Zr2VCN2 (I4mm)

This crystal was derived from Ti2VCN2 (I4mm; itself made from TiN by substitution) by replacing Ti by Zr.

How was it computed?
PBEsol: plane-wave DFT, gave the structure
PET-OMAD-S: machine-learned potential, relaxed for itself

Computing times, on virtual CPUs of a shared Intel Xeon (Granite Rapids) server
Method | k-points | One run
PBEsol | 13×13×13 | 92 s on 1 CPU
PET-OMAD-S | n/a | under 1 s on 1 CPU
One run is the wall time to compute the 6-atom cell from scratch, at fixed geometry with those k-points, plus any analysis of its bands, orbitals and charges, which differs between methods.

A machine-learned potential finds that this structure, once disturbed, distorts and gains at least 11 meV per atom. The properties listed below are for a state without spin. A further run found that under PBEsol a magnetic state lies lower, so the missing moment comes from the set-up and isn't that functional's prediction. The formation energy's elemental references include diamond-cubic C. The plasma energy is the unscreened one, from the bands' slopes on the Fermi surface, which was sampled on a fine grid of its own, and not on the k-mesh. It is not the plasmon's energy, which is shifted by transitions between bands. Among metals that have been measured, Drude fits to optical data mostly come within 10% of such values for simple and noble metals. They are up to about 40% lower for transition metals and their compounds, and lower still for strongly correlated ones. The mean over directions is a root mean square, and can be far from the value in any one direction: here the values in the basal plane and along c differ by a factor of up to 1.8. The product ρλ of resistivity and mean free path follows from the Fermi surface alone, which was sampled on a fine grid of its own, and not on the k-mesh. It assumes one mean free path λ for all electrons, and gives neither ρ nor λ by itself. The smaller it is, the less resistivity a thin film's or wire's surfaces add. As a guide to real films it is rough: among metals that have been measured, fits to resistivity against thickness match it for some, and are larger for most, at times tenfold. The mean over directions is a harmonic one, and can be far from the value in any one direction: here the values in the basal plane and along c differ by a factor of up to 2.6.

What does the calculation predict?
Property | Method and value
Formation energy (eV/atom) | PBEsol gives −1.254, PET-OMAD-S gives −1.295
Volume per atom (Å³) | PBEsol gives 11.13, PET-OMAD-S gives 11.09
Drude plasma energy (mean over directions), in eV | PBEsol gives 4.90
Resistivity times mean free path, ρλ (mean over directions), in 10⁻¹⁶ Ω m² | PBEsol gives 9.21

It has no band gap in PBEsol, and the states at the Fermi level are mainly V d.

What is known of its stability?
At 0 K, PBEsol finds no imaginary vibration at the zone centre, though PET-OMAD-S finds it unstable, with imaginary vibration in a supercell of 24 atoms (down to 183i cm⁻¹).

Where are the atoms?
The crystal is tetragonal (I4mm). Its primitive cell in JSON:
{"lattice_angstrom": [[0.0, -3.1673, 0.0], [-3.1673, 0.0, 0.0], [1.5837, -1.5837, -6.6542]], "species": ["C", "N", "N", "Zr", "Zr", "V"], "fractional": [[0.8395, 0.1605, 0.321], [0.1597, 0.8403, 0.6807], [0.5012, 0.4988, 0.9976], [0.3406, 0.6594, 0.3188], [0.664, 0.336, 0.6719], [0.995, 0.005, 0.0099]]}